Relaxed structures from a DFT study of Si on As's site in AlAs (F-43m)

They can include metastable forms and reference structures, such as a clean host or a free molecule. Learned potentials proposed many of the starting structures, and made any amorphous part.

A periodic cell (Al27As26Si, charge -1), relaxed in r2SCAN:
54
Lattice="-8.5181 0 8.5181 0 8.5181 8.5181 -8.5181 8.5181 0" pbc="T T T"
Al -5.675 2.847 2.838
Al -8.525 5.692 2.847
Al -11.345 8.514 2.843
As -4.256 4.27 4.258
As -7.087 7.103 4.256
As -9.942 9.949 4.263
Al -8.517 2.84 5.7
Al -2.837 2.841 5.676
Al -5.69 5.685 5.676
Al -14.19 8.515 5.686
Al -8.521 8.513 5.666
As -7.077 4.259 7.099
As -9.93 7.093 7.102
As -4.252 7.099 7.092
As -12.769 9.949 7.09
As -7.099 9.938 7.093
As -9.935 12.788 7.095
Al -11.335 2.84 8.518
Al -14.187 5.692 8.512
Al -8.514 5.66 8.518
Al -11.365 8.515 8.512
Al -5.673 8.518 8.513
Al -14.221 11.319 8.546
Al -8.517 11.364 8.516
Al -11.354 14.202 8.528
Al -16.988 8.556 8.564
As -12.776 7.105 9.947
As -7.095 7.097 9.935
As -9.939 9.94 9.935
As -4.252 9.939 9.938
Si -15.614 9.956 9.935
As -12.775 12.779 9.921
As -7.098 12.789 9.938
As -9.936 15.62 9.927
As -9.933 4.26 9.956
Al -11.356 5.687 11.344
Al -14.241 8.559 11.311
Al -17.003 11.319 11.329
Al -8.517 8.519 11.359
Al -11.373 11.358 11.359
Al -14.196 14.18 11.356
As -9.938 7.101 12.781
As -12.78 9.921 12.771
As -7.094 9.943 12.78
As -15.629 12.778 12.777
As -9.934 12.767 12.778
As -12.777 15.611 12.773
Al -11.355 8.538 14.196
Al -14.192 11.357 14.179
Al -17.019 14.204 14.197
Al -11.355 14.191 14.197
As -9.928 9.919 15.624
As -12.775 12.768 15.618
As -15.622 15.622 15.618

A periodic cell (Al27As26Si, charge +1), relaxed in r2SCAN with forces of up to 0.11 eV/Å left:
54
Lattice="-8.5181 0 8.5181 0 8.5181 8.5181 -8.5181 8.5181 0" pbc="T T T"
Al -2.812 0.026 2.822
Al -8.508 5.683 2.849
Al -2.837 5.682 2.85
As -9.889 9.949 4.23
As -4.258 4.236 4.261
As -7.083 7.079 4.274
Al -5.693 0.018 5.694
Al -2.831 2.861 5.686
Al -11.349 5.709 5.685
Al -5.67 5.68 5.684
Al -8.486 8.542 5.674
Al -2.83 8.516 5.69
Al -8.514 14.201 5.692
As -7.122 4.273 7.098
As -9.941 7.144 7.092
As -4.251 7.078 7.107
As -12.807 9.939 7.139
As -7.073 9.945 7.102
As -9.922 12.75 7.115
Al -11.337 2.846 8.507
Al -14.186 5.684 8.528
Al -8.526 5.731 8.51
Al -17.013 8.537 8.533
Al -11.364 8.538 8.548
Al -5.661 8.528 8.52
Al -8.498 11.347 8.538
Al -11.348 14.196 8.521
Al -5.726 2.916 8.56
As -9.931 4.277 9.923
As -7.092 7.114 9.942
As -4.243 9.946 9.93
As -7.087 12.771 9.948
As -9.936 15.592 9.941
As -12.766 7.083 9.955
Si -15.615 9.874 9.957
As -9.935 9.941 9.959
As -12.775 12.784 9.968
Al -8.451 2.931 11.318
Al -5.656 5.734 11.375
Al -14.194 8.544 11.366
Al -8.518 8.524 11.372
Al -5.678 11.346 11.358
Al -11.359 11.361 11.382
As -9.932 7.079 12.787
As -12.758 9.916 12.8
As -7.108 9.942 12.789
As -15.579 12.799 12.794
As -9.941 12.785 12.789
As -12.754 15.66 12.791
Al -14.166 11.367 14.202
Al -8.536 11.361 14.207
As -9.935 9.911 15.619
As -12.756 12.789 15.62
As -15.612 15.593 15.618

A periodic cell (Al27As26Si, charge +1, net moment 2 μB), relaxed in r2SCAN with forces of up to 0.13 eV/Å left:
54
Lattice="-8.5181 0 8.5181 0 8.5181 8.5181 -8.5181 8.5181 0" pbc="T T T"
Al -5.68 5.695 0.015
Al -8.498 5.695 2.835
Al -2.841 5.681 2.842
Al -0.037 2.84 2.855
As -4.262 4.254 4.253
As -7.082 7.104 4.258
As -9.948 9.906 4.275
Al -2.838 2.862 5.678
Al -11.353 5.688 5.679
Al -5.676 5.678 5.676
Al -0.002 5.682 5.68
Al -8.501 8.511 5.691
Al -2.837 8.498 5.678
Al -5.666 11.359 5.695
As -7.109 4.252 7.093
As -9.932 7.094 7.102
As -4.261 7.087 7.104
As -12.761 9.906 7.083
As -7.09 9.936 7.101
As -9.925 12.771 7.107
Al -5.665 2.839 8.473
Al -8.514 5.682 8.522
Al -2.834 5.681 8.51
Al -11.343 8.514 8.532
Al -5.677 8.519 8.52
Al -8.504 11.353 8.526
Al -2.856 11.366 8.511
As -9.94 4.251 9.927
As -12.775 7.105 9.948
As -7.097 7.097 9.936
As -9.93 9.939 9.94
As -4.26 9.938 9.932
As -12.779 12.756 9.947
As -7.094 12.779 9.938
As -9.923 15.629 9.937
Si -15.599 9.913 9.957
Al -5.686 5.678 11.349
Al -2.854 8.516 11.347
Al -5.681 11.355 11.35
Al -8.513 8.521 11.353
Al -14.164 8.566 11.39
Al -11.337 11.359 11.366
As -9.927 7.089 12.77
As -12.742 9.948 12.807
As -7.1 9.94 12.771
As -15.606 12.758 12.776
As -9.932 12.799 12.768
As -12.779 15.604 12.77
Al -5.686 8.515 14.176
Al -8.524 11.366 14.176
As -9.968 9.956 15.583
As -12.781 12.798 15.619
As -15.614 15.628 15.625
Al -8.549 8.582 16.994

A periodic cell (Al27As26Si, net moment 1 μB), relaxed in r2SCAN with forces of up to 0.14 eV/Å left:
54
Lattice="-8.5181 0 8.5181 0 8.5181 8.5181 -8.5181 8.5181 0" pbc="T T T"
As -9.918 9.935 4.237
As -4.258 4.252 4.25
As -7.093 7.084 4.256
Al -2.84 2.845 5.671
Al -11.353 5.679 5.677
Al -5.682 5.68 5.67
Al -8.506 8.518 5.668
As -7.105 4.266 7.089
As -9.941 7.112 7.091
As -4.257 7.089 7.089
As -12.794 9.938 7.111
As -7.09 9.938 7.091
As -9.933 12.765 7.092
Al -5.722 2.867 8.55
Al -14.19 5.682 8.511
Al -8.52 5.694 8.509
Al -2.84 5.675 8.511
Al -17.014 8.534 8.532
Al -11.364 8.522 8.526
Al -5.671 8.519 8.511
Al -8.511 11.353 8.518
As -9.935 4.264 9.928
As -12.774 7.089 9.941
As -7.093 7.101 9.935
Si -15.621 9.899 9.928
As -9.937 9.94 9.939
As -4.251 9.938 9.928
As -12.776 12.778 9.938
As -7.097 12.779 9.933
As -9.944 15.6 9.923
Al -8.475 2.867 11.316
Al -11.356 5.682 11.347
Al -14.224 8.539 11.331
Al -2.829 8.517 11.342
Al -5.679 11.355 11.347
Al -5.668 5.692 11.36
Al -8.516 8.521 11.356
Al -11.368 11.352 11.362
Al -8.524 14.198 11.355
As -9.936 7.09 12.771
As -12.777 9.914 12.771
As -7.099 9.94 12.775
As -15.604 12.78 12.775
As -9.94 12.768 12.775
As -12.768 15.628 12.781
Al -8.513 5.678 14.189
Al -11.357 8.524 14.188
Al -5.688 8.519 14.2
Al -14.182 11.352 14.183
Al -8.526 11.352 14.203
As -9.938 9.912 15.608
As -12.77 12.77 15.612
As -15.621 15.6 15.607
Al -11.341 11.352 17.023

A periodic cell (Al64As63Si, charge -1), relaxed in r2SCAN:
128
Lattice="-11.3574 0 11.3574 0 11.3574 11.3574 -11.3574 11.3574 0" pbc="T T T"
Al -5.673 2.836 2.837
Al -8.521 5.684 2.836
Al -11.361 8.533 2.842
Al -14.181 11.353 2.843
As -4.26 4.261 4.26
As -7.099 7.101 4.258
As -9.927 9.933 4.264
As -12.786 12.789 4.267
Al -8.52 2.836 5.684
Al -11.36 5.679 5.682
Al -5.68 5.679 5.677
Al -8.526 8.519 5.677
Al -17.034 11.353 5.681
Al -11.361 11.354 5.662
Al -14.197 14.191 5.679
As -7.098 4.261 7.097
As -9.937 7.098 7.099
As -4.259 7.103 7.098
As -12.777 9.937 7.098
As -7.099 9.939 7.097
As -15.617 12.778 7.098
As -9.939 12.777 7.089
As -12.778 15.619 7.099
Al -11.358 2.839 8.537
Al -14.195 5.674 8.52
Al -8.524 5.677 8.519
Al -2.839 5.679 8.519
Al -11.361 8.514 8.516
Al -5.681 8.522 8.519
Al -19.872 11.354 8.534
Al -14.199 11.353 8.516
Al -8.521 11.359 8.513
Al -17.036 14.191 8.518
Al -11.355 14.193 8.512
As -9.924 4.264 9.933
As -12.776 7.096 9.939
As -7.098 7.1 9.937
As -15.617 9.937 9.938
As -9.938 9.936 9.937
As -4.258 9.939 9.938
As -18.448 12.788 9.929
As -12.778 12.778 9.936
As -7.098 12.777 9.937
As -15.616 15.618 9.936
As -9.94 15.618 9.936
As -12.777 18.458 9.937
Al -14.178 2.839 11.357
Al -17.033 5.679 11.355
Al -11.359 5.659 11.356
Al -19.873 8.533 11.355
Al -14.198 8.514 11.354
Al -8.521 8.512 11.36
Al -22.678 11.389 11.395
Al -17.052 11.354 11.354
Al -11.359 11.355 11.356
Al -5.674 11.359 11.361
Al -19.906 14.16 11.389
Al -14.203 14.193 11.36
Al -8.517 14.198 11.356
Al -17.037 17.035 11.363
Al -11.355 17.042 11.36
Al -14.196 19.876 11.365
As -12.782 4.264 12.791
As -15.616 7.098 12.778
As -9.938 7.089 12.777
As -18.451 9.933 12.787
As -12.778 9.936 12.777
As -7.098 9.936 12.777
Si -21.295 12.783 12.776
As -15.625 12.777 12.777
As -9.938 12.777 12.777
As -4.25 12.777 12.778
As -18.45 15.623 12.764
As -12.778 15.618 12.775
As -7.097 15.618 12.778
As -15.617 18.456 12.776
As -9.938 18.466 12.777
As -12.783 21.29 12.766
Al -14.195 5.677 14.19
Al -17.038 8.519 14.188
Al -11.354 8.511 14.194
Al -19.913 11.391 14.159
Al -14.201 11.359 14.193
Al -8.517 11.355 14.198
Al -22.683 14.159 14.166
Al -17.054 14.197 14.198
Al -11.359 14.198 14.198
Al -19.874 17.018 14.198
Al -14.2 17.036 14.199
Al -17.035 19.871 14.2
As -12.778 7.1 15.617
As -15.618 9.939 15.615
As -9.938 9.937 15.617
As -18.453 12.765 15.619
As -12.777 12.777 15.617
As -7.097 12.778 15.617
As -21.308 15.622 15.621
As -15.618 15.614 15.615
As -9.937 15.618 15.618
As -18.457 18.453 15.616
As -12.777 18.455 15.616
As -15.616 21.295 15.617
Al -14.195 8.522 17.034
Al -17.038 11.366 17.034
Al -11.354 11.359 17.041
Al -19.875 14.197 17.018
Al -14.199 14.198 17.039
Al -22.708 17.035 17.035
Al -17.037 17.032 17.035
Al -19.872 19.872 17.038
Al -14.197 19.872 17.037
As -12.776 9.939 18.457
As -15.617 12.776 18.456
As -9.937 12.777 18.465
As -18.458 15.614 18.454
As -12.775 15.613 18.457
As -21.296 18.456 18.455
As -15.616 18.452 18.456
As -18.456 21.295 18.457
Al -14.195 11.365 19.878
Al -17.034 14.198 19.874
Al -19.873 17.036 19.873
Al -22.706 19.876 19.877
Al -17.035 19.872 19.875
As -12.78 12.764 21.293
As -15.615 15.613 21.298
As -18.456 18.455 21.296
As -21.305 21.29 21.29

A periodic cell (Al64As63Si, charge +1, net moment 2 μB), relaxed in r2SCAN:
128
Lattice="-11.3574 0 11.3574 0 11.3574 11.3574 -11.3574 11.3574 0" pbc="T T T"
Al -5.685 5.685 0.002
Al -8.519 8.533 0.013
Al -8.516 5.68 2.841
Al -2.845 5.679 2.845
Al -11.344 8.533 2.838
Al -5.672 8.517 2.85
Al -0.033 2.829 2.854
As -4.261 4.252 4.258
As -7.096 7.098 4.262
As -9.925 9.941 4.269
As -12.79 12.754 4.276
Al -2.847 2.849 5.688
Al -11.355 5.685 5.673
Al -5.679 5.678 5.679
Al -0.006 5.675 5.683
Al -14.195 8.521 5.679
Al -8.509 8.516 5.688
Al -2.838 8.513 5.68
Al -11.347 11.352 5.693
Al -5.659 11.353 5.699
Al -8.509 14.193 5.694
As -7.099 4.253 7.097
As -9.937 7.097 7.1
As -4.256 7.09 7.101
As -12.776 9.933 7.104
As -7.093 9.935 7.105
As -15.616 12.762 7.099
As -9.933 12.776 7.107
As -12.773 15.608 7.104
Al -5.671 2.848 8.511
Al -14.198 5.682 8.517
Al -8.514 5.679 8.512
Al -17.036 8.521 8.519
Al -11.354 8.515 8.523
Al -5.677 8.512 8.521
Al -0.007 8.521 8.517
Al -14.189 11.356 8.526
Al -8.514 11.354 8.525
Al -2.855 11.355 8.503
Al -11.351 14.193 8.528
Al -5.681 14.197 8.521
Al -14.193 17.036 8.522
Al -8.517 17.04 8.526
As -9.947 4.252 9.931
As -12.777 7.096 9.938
As -7.101 7.09 9.941
As -15.612 9.933 9.939
As -9.937 9.935 9.94
As -4.261 9.938 9.938
As -18.441 12.753 9.924
As -12.773 12.775 9.943
As -7.098 12.778 9.939
As -15.611 15.608 9.942
As -9.935 15.618 9.942
As -12.773 18.456 9.942
Al -8.507 2.828 11.32
Al -2.839 8.522 11.349
Al -11.358 5.68 11.358
Al -5.676 5.674 11.351
Al -14.193 8.516 11.361
Al -8.519 8.518 11.358
Al -17.023 11.353 11.369
Al -11.354 11.355 11.361
Al -5.685 11.356 11.357
Al -14.187 14.193 11.364
Al -8.517 14.197 11.36
Al -2.86 14.201 11.35
Al -11.352 17.036 11.362
As -12.782 4.251 12.77
As -15.615 7.097 12.777
As -9.939 7.096 12.777
As -18.447 9.942 12.789
As -12.775 9.935 12.778
As -7.101 9.935 12.777
Si -21.28 12.751 12.796
As -15.608 12.776 12.782
As -9.937 12.777 12.778
As -4.266 12.777 12.774
As -18.462 15.596 12.785
As -12.773 15.618 12.779
As -7.099 15.619 12.777
As -15.615 18.454 12.78
As -9.935 18.459 12.78
As -12.769 21.312 12.777
Al -8.523 5.677 14.194
Al -11.357 8.518 14.196
Al -5.684 8.516 14.195
Al -19.846 11.398 14.229
Al -14.19 11.354 14.201
Al -8.52 11.356 14.195
Al -2.854 11.357 14.192
Al -17.021 14.192 14.206
Al -11.355 14.197 14.197
Al -5.686 14.195 14.194
Al -14.188 17.039 14.198
As -12.774 7.09 15.615
As -15.61 9.936 15.622
As -9.938 9.935 15.614
As -12.776 12.779 15.616
As -7.101 12.776 15.614
As -21.288 15.599 15.614
As -15.61 15.625 15.618
As -9.938 15.62 15.615
As -18.458 18.45 15.614
As -12.772 18.468 15.612
As -15.621 21.289 15.615
As -18.419 12.784 15.654
Al -8.521 8.515 17.031
Al -11.359 11.356 17.03
Al -5.685 11.356 17.029
Al -14.195 14.198 17.034
Al -8.521 14.196 17.029
Al -17.035 17.038 17.037
As -9.941 12.778 18.448
As -12.782 15.628 18.445
As -18.456 21.289 18.45
As -12.778 9.938 18.454
As -15.614 12.784 18.458
As -18.453 15.624 18.463
As -21.293 18.454 18.457
As -15.617 18.459 18.455
Al -8.523 11.356 19.859
Al -11.366 14.202 19.854
As -12.81 12.795 21.261
As -15.626 15.627 21.291
As -18.459 18.467 21.3
As -21.295 21.308 21.299
Al -11.387 11.414 22.678

A periodic cell (Al64As63Si, net moment 1 μB), relaxed in r2SCAN:
128
Lattice="-11.3574 0 11.3574 0 11.3574 11.3574 -11.3574 11.3574 0" pbc="T T T"
Al -5.676 5.674 0
Al -8.52 8.521 0.002
Al -8.518 5.678 2.841
Al -11.356 8.52 2.84
Al -5.677 8.51 2.843
Al -8.53 11.367 2.836
As -12.752 12.777 4.236
As -4.257 4.253 4.253
As -7.094 7.09 4.264
As -9.931 9.917 4.27
Al -2.829 2.842 5.669
Al -5.677 5.671 5.681
Al -14.192 8.517 5.677
Al -8.518 8.508 5.683
Al -2.838 8.514 5.679
Al -11.346 11.351 5.67
Al -5.675 11.355 5.684
As -7.105 4.254 7.1
As -9.942 7.096 7.099
As -4.259 7.092 7.099
As -12.777 9.941 7.097
As -7.096 9.93 7.097
As -15.617 12.77 7.1
As -9.936 12.774 7.098
As -12.77 15.609 7.099
Al -5.691 2.842 8.53
Al -14.197 5.679 8.52
Al -8.523 5.683 8.516
Al -17.04 8.517 8.525
Al -11.355 8.521 8.517
Al -5.681 8.514 8.519
Al -14.191 11.356 8.527
Al -8.513 11.354 8.515
Al -2.844 11.356 8.515
Al -11.349 14.193 8.522
Al -5.674 14.193 8.517
Al -14.199 17.028 8.517
Al -8.514 17.032 8.519
Al -11.36 19.865 8.515
As -9.948 4.27 9.928
As -12.782 7.109 9.935
As -7.101 7.093 9.94
As -15.621 9.942 9.941
As -9.935 9.94 9.937
As -4.258 9.929 9.934
As -12.773 12.779 9.944
As -7.095 12.774 9.937
As -15.618 15.609 9.945
As -9.934 15.617 9.941
As -12.783 18.446 9.934
As -18.482 12.777 9.964
Al -8.563 2.875 11.398
Al -11.364 5.689 11.353
Al -5.678 5.682 11.361
Al -14.2 8.522 11.361
Al -8.517 8.52 11.36
Al -22.706 11.365 11.364
Al -17.049 11.352 11.372
Al -11.355 11.355 11.361
Al -5.672 11.354 11.354
Al -14.195 14.193 11.367
Al -8.515 14.193 11.357
Al -11.357 17.036 11.358
Al -14.2 19.866 11.356
As -12.784 4.266 12.77
As -15.616 7.096 12.776
As -9.937 7.1 12.778
As -18.45 9.919 12.788
As -12.779 9.94 12.782
As -7.095 9.94 12.777
Si -21.296 12.721 12.777
As -15.619 12.774 12.78
As -9.937 12.778 12.779
As -4.256 12.775 12.777
As -18.448 15.625 12.788
As -12.775 15.617 12.781
As -7.1 15.617 12.776
As -15.618 18.452 12.782
As -9.937 18.451 12.778
As -12.785 21.274 12.77
Al -11.312 2.874 14.16
Al -14.198 5.683 14.194
Al -11.356 8.52 14.199
Al -5.675 8.521 14.198
Al -14.202 11.355 14.203
Al -8.519 11.355 14.197
Al -17.041 14.188 14.208
Al -11.36 14.193 14.201
Al -5.68 14.193 14.191
Al -19.868 17.048 14.205
Al -14.199 17.031 14.202
Al -14.185 22.709 14.186
As -12.775 7.094 15.615
As -15.618 9.93 15.621
As -9.939 9.94 15.621
As -18.445 12.764 15.63
As -12.779 12.774 15.621
As -7.102 12.778 15.614
As -21.284 15.628 15.629
As -15.618 15.614 15.622
As -9.94 15.616 15.616
As -18.449 18.466 15.624
As -12.776 18.451 15.617
As -15.611 21.299 15.618
Al -8.518 8.521 17.041
Al -11.361 11.355 17.044
Al -5.684 11.355 17.032
Al -19.866 14.189 17.035
Al -14.201 14.193 17.041
Al -8.526 14.193 17.036
Al -22.711 17.041 17.041
Al -17.033 17.037 17.041
Al -11.36 17.032 17.04
As -12.781 9.93 18.459
As -15.617 12.771 18.456
As -9.939 12.774 18.46
As -18.451 15.614 18.458
As -12.781 15.615 18.457
As -21.29 18.452 18.457
As -15.615 18.461 18.46
As -18.455 21.298 18.462
Al -11.368 14.189 19.88
Al -19.887 22.708 19.888
As -12.789 12.763 21.284
As -15.615 15.615 21.294
As -18.456 18.451 21.3
As -21.304 21.273 21.286
Al -14.191 14.188 22.707

A periodic cell (Al27As26Si, charge +1), relaxed in HSE06:
54
Lattice="-8.5181 0 8.5181 0 8.5181 8.5181 -8.5181 8.5181 0" pbc="T T T"
Al -5.679 5.692 0.015
Al -8.498 5.692 2.837
Al -2.837 5.677 2.849
Al -0.067 2.889 2.881
As -4.259 4.256 4.254
As -7.081 7.1 4.267
As -9.941 9.896 4.267
Al -2.837 2.865 5.678
Al -11.355 5.679 5.677
Al -5.666 5.676 5.679
Al -0.01 5.68 5.679
Al -8.494 8.502 5.698
Al -2.834 8.502 5.681
Al -5.667 11.35 5.7
As -7.118 4.261 7.082
As -9.936 7.098 7.099
As -4.259 7.098 7.103
As -12.768 9.897 7.09
As -7.094 9.94 7.105
As -9.927 12.772 7.105
Al -5.642 2.889 8.442
Al -8.515 5.685 8.517
Al -2.834 5.679 8.501
Al -11.337 8.505 8.539
Al -5.68 8.514 8.522
Al -8.503 11.354 8.529
Al -2.865 11.36 8.509
As -9.946 4.258 9.914
As -7.098 7.096 9.935
As -9.927 9.94 9.939
As -4.264 9.941 9.934
As -7.094 12.79 9.939
As -9.927 15.63 9.937
As -12.77 7.103 9.951
Si -15.583 9.871 9.967
As -12.776 12.763 9.954
Al -2.86 8.509 11.342
Al -5.683 11.356 11.349
Al -5.683 5.681 11.35
Al -14.136 8.533 11.424
Al -8.511 8.514 11.352
Al -11.334 11.349 11.365
As -9.93 7.097 12.773
As -7.099 9.942 12.767
As -12.739 9.957 12.812
As -15.597 12.764 12.778
As -9.932 12.801 12.763
As -12.779 15.609 12.77
Al -5.69 8.508 14.17
Al -8.524 11.361 14.166
As -9.969 9.972 15.581
As -12.786 12.802 15.619
As -15.614 15.629 15.621
Al -8.579 8.556 16.964

A periodic cell (Al27As26Si, charge -1), relaxed in HSE06:
54
Lattice="-8.5181 0 8.5181 0 8.5181 8.5181 -8.5181 8.5181 0" pbc="T T T"
Al -5.675 2.847 2.838
Al -8.525 5.692 2.847
Al -11.345 8.514 2.843
As -4.256 4.27 4.258
As -7.087 7.103 4.256
As -9.942 9.949 4.263
Al -8.517 2.84 5.7
Al -2.837 2.841 5.676
Al -5.69 5.685 5.676
Al -14.19 8.515 5.686
Al -8.521 8.513 5.666
As -7.077 4.259 7.099
As -9.93 7.093 7.102
As -4.252 7.099 7.092
As -12.769 9.949 7.09
As -7.099 9.938 7.093
As -9.935 12.788 7.095
Al -11.335 2.84 8.518
Al -14.187 5.692 8.512
Al -8.514 5.66 8.518
Al -11.365 8.515 8.512
Al -5.673 8.518 8.513
Al -14.221 11.319 8.546
Al -8.517 11.364 8.516
Al -11.354 14.202 8.528
Al -16.988 8.556 8.564
As -12.776 7.105 9.947
As -7.095 7.097 9.935
As -9.939 9.94 9.935
As -4.252 9.939 9.938
Si -15.614 9.956 9.935
As -12.775 12.779 9.921
As -7.098 12.789 9.938
As -9.936 15.62 9.927
As -9.933 4.26 9.956
Al -11.356 5.687 11.344
Al -14.241 8.559 11.311
Al -17.003 11.319 11.329
Al -8.517 8.519 11.359
Al -11.373 11.358 11.359
Al -14.196 14.18 11.356
As -9.938 7.101 12.781
As -12.78 9.921 12.771
As -7.094 9.943 12.78
As -15.629 12.778 12.777
As -9.934 12.767 12.778
As -12.777 15.611 12.773
Al -11.355 8.538 14.196
Al -14.192 11.357 14.179
Al -17.019 14.204 14.197
Al -11.355 14.191 14.197
As -9.928 9.919 15.624
As -12.775 12.768 15.618
As -15.622 15.622 15.618

A periodic cell (Al27As26Si, net moment 1 μB), relaxed in HSE06:
54
Lattice="-8.5181 0 8.5181 0 8.5181 8.5181 -8.5181 8.5181 0" pbc="T T T"
Al -8.52 5.678 2.844
Al -2.834 5.675 2.844
Al -5.678 8.515 2.844
As -9.91 9.935 4.238
As -4.26 4.251 4.255
As -7.089 7.079 4.271
Al -2.836 2.855 5.678
Al -11.353 5.676 5.679
Al -5.671 5.675 5.681
Al 0.001 5.677 5.676
Al -8.501 8.51 5.675
Al -2.835 8.513 5.68
As -7.111 4.275 7.091
As -9.946 7.119 7.09
As -4.259 7.096 7.102
As -12.797 9.934 7.121
As -7.093 9.942 7.093
As -9.932 12.771 7.101
Al -5.708 2.902 8.545
Al -14.187 5.678 8.514
Al -8.526 5.698 8.508
Al -2.839 5.676 8.514
Al -17.024 8.517 8.518
Al -11.361 8.511 8.534
Al -5.675 8.519 8.517
Al -8.511 11.353 8.522
As -9.937 4.274 9.925
As -12.764 7.082 9.946
As -7.095 7.099 9.937
Si -15.616 9.872 9.938
As -9.941 9.942 9.941
As -4.25 9.941 9.934
As -7.096 12.785 9.937
As -9.943 15.6 9.929
As -12.771 12.792 9.954
Al -8.478 2.902 11.331
Al -2.827 8.514 11.341
Al -8.515 8.518 11.357
Al -11.362 11.35 11.369
Al -5.68 11.353 11.352
Al -14.181 14.219 11.37
As -9.931 7.096 12.774
As -12.764 9.925 12.788
As -7.099 9.942 12.781
As -15.594 12.794 12.786
As -9.939 12.775 12.779
As -12.759 15.639 12.787
Al -5.689 8.512 14.201
Al -14.179 11.351 14.193
Al -8.527 11.351 14.202
As -9.941 9.923 15.608
As -12.767 12.775 15.616
As -15.618 15.598 15.605
Al -11.344 11.35 17.027

A periodic cell (Al27As26Si, charge +1), relaxed in HSE06:
54
Lattice="-8.5181 0 8.5181 0 8.5181 8.5181 -8.5181 8.5181 0" pbc="T T T"
Al -5.67 5.679 0.009
Al -8.508 5.679 2.846
Al -2.829 5.684 2.86
Al -5.655 8.51 2.871
As -9.877 9.927 4.217
As -4.261 4.246 4.256
As -7.083 7.076 4.277
Al -2.833 2.882 5.684
Al -11.346 5.688 5.69
Al -5.659 5.683 5.689
Al -0.005 5.684 5.683
Al -8.477 8.522 5.686
Al -2.832 8.518 5.687
As -7.127 4.285 7.093
As -9.944 7.141 7.093
As -4.255 7.1 7.108
As -7.081 9.948 7.105
As -9.923 12.762 7.113
As -12.82 9.924 7.157
Al -8.525 5.728 8.513
Al -2.833 5.684 8.511
Al -5.669 8.526 8.526
Al -8.498 11.349 8.537
Al -5.711 2.983 8.562
Al -11.352 8.522 8.56
As -9.939 4.283 9.913
As -7.091 7.112 9.944
Si -15.613 9.81 9.948
As -4.247 9.951 9.934
As -7.089 12.784 9.946
As -9.94 15.595 9.939
As -12.762 7.079 9.954
As -9.931 9.947 9.955
As -12.76 12.801 9.985
Al -8.461 2.981 11.326
Al -2.827 8.526 11.333
Al -5.657 5.734 11.381
Al -8.511 8.524 11.367
Al -11.348 11.348 11.386
Al -5.682 11.346 11.354
As -9.929 7.1 12.783
As -12.759 9.928 12.798
As -7.102 9.949 12.789
As -15.57 12.804 12.8
As -9.934 12.789 12.785
As -12.747 15.656 12.801
Al -5.7 8.522 14.202
Al -14.167 11.351 14.209
Al -8.532 11.353 14.202
As -9.94 9.927 15.611
As -12.765 12.788 15.624
As -15.614 15.593 15.61
Al -8.524 8.51 17.017
Al -11.346 11.352 17.024

A periodic cell (Al27As26Si, charge +1), relaxed in DD-RSH-CAM:
54
Lattice="-8.5181 0 8.5181 0 8.5181 8.5181 -8.5181 8.5181 0" pbc="T T T"
Al -5.678 5.689 0.013
Al -8.499 5.688 2.837
Al -0.056 2.866 2.871
Al -2.84 5.681 2.851
As -4.26 4.253 4.254
As -7.09 7.102 4.266
As -9.946 9.895 4.271
Al -2.837 2.863 5.677
Al -11.355 5.681 5.678
Al -5.667 5.68 5.676
Al -0.011 5.681 5.681
Al -8.499 8.508 5.702
Al -2.836 8.501 5.679
Al -5.666 11.354 5.702
As -7.115 4.26 7.083
As -9.935 7.092 7.098
As -4.26 7.096 7.103
As -12.762 9.896 7.086
As -7.091 9.94 7.107
As -9.927 12.768 7.106
Al -5.651 2.865 8.453
Al -8.514 5.684 8.519
Al -2.833 5.681 8.501
Al -11.332 8.51 8.533
Al -5.679 8.515 8.521
Al -8.504 11.353 8.528
Al -2.864 11.361 8.51
As -9.947 4.257 9.918
As -12.768 7.104 9.941
As -7.098 7.097 9.935
As -9.926 9.941 9.94
As -4.266 9.941 9.933
As -7.093 12.783 9.938
As -9.928 15.63 9.944
Si -15.591 9.891 9.964
As -12.775 12.761 9.953
Al -2.864 8.513 11.346
Al -5.684 5.682 11.35
Al -14.143 8.544 11.415
Al -8.512 8.516 11.353
Al -11.331 11.354 11.366
Al -5.682 11.355 11.35
As -9.929 7.096 12.772
As -7.1 9.941 12.766
As -12.738 9.959 12.812
As -15.598 12.763 12.779
As -9.933 12.801 12.768
As -12.778 15.604 12.772
Al -5.686 8.513 14.167
Al -8.523 11.362 14.167
As -9.971 9.97 15.578
As -12.782 12.8 15.618
As -15.607 15.628 15.618
Al -8.57 8.566 16.972

A periodic cell (Al27As26Si, charge -1), relaxed in DD-RSH-CAM:
54
Lattice="-8.5181 0 8.5181 0 8.5181 8.5181 -8.5181 8.5181 0" pbc="T T T"
Al -5.675 2.847 2.838
Al -8.525 5.692 2.847
Al -11.345 8.514 2.843
As -4.256 4.27 4.258
As -7.087 7.103 4.256
As -9.942 9.949 4.263
Al -8.517 2.84 5.7
Al -2.837 2.841 5.676
Al -5.69 5.685 5.676
Al -14.19 8.515 5.686
Al -8.521 8.513 5.666
As -7.077 4.259 7.099
As -9.93 7.093 7.102
As -4.252 7.099 7.092
As -12.769 9.949 7.09
As -7.099 9.938 7.093
As -9.935 12.788 7.095
Al -11.335 2.84 8.518
Al -14.187 5.692 8.512
Al -8.514 5.66 8.518
Al -11.365 8.515 8.512
Al -5.673 8.518 8.513
Al -14.221 11.319 8.546
Al -8.517 11.364 8.516
Al -11.354 14.202 8.528
Al -16.988 8.556 8.564
As -12.776 7.105 9.947
As -7.095 7.097 9.935
As -9.939 9.94 9.935
As -4.252 9.939 9.938
Si -15.614 9.956 9.935
As -12.775 12.779 9.921
As -7.098 12.789 9.938
As -9.936 15.62 9.927
As -9.933 4.26 9.956
Al -11.356 5.687 11.344
Al -14.241 8.559 11.311
Al -17.003 11.319 11.329
Al -8.517 8.519 11.359
Al -11.373 11.358 11.359
Al -14.196 14.18 11.356
As -9.938 7.101 12.781
As -12.78 9.921 12.771
As -7.094 9.943 12.78
As -15.629 12.778 12.777
As -9.934 12.767 12.778
As -12.777 15.611 12.773
Al -11.355 8.538 14.196
Al -14.192 11.357 14.179
Al -17.019 14.204 14.197
Al -11.355 14.191 14.197
As -9.928 9.919 15.624
As -12.775 12.768 15.618
As -15.622 15.622 15.618
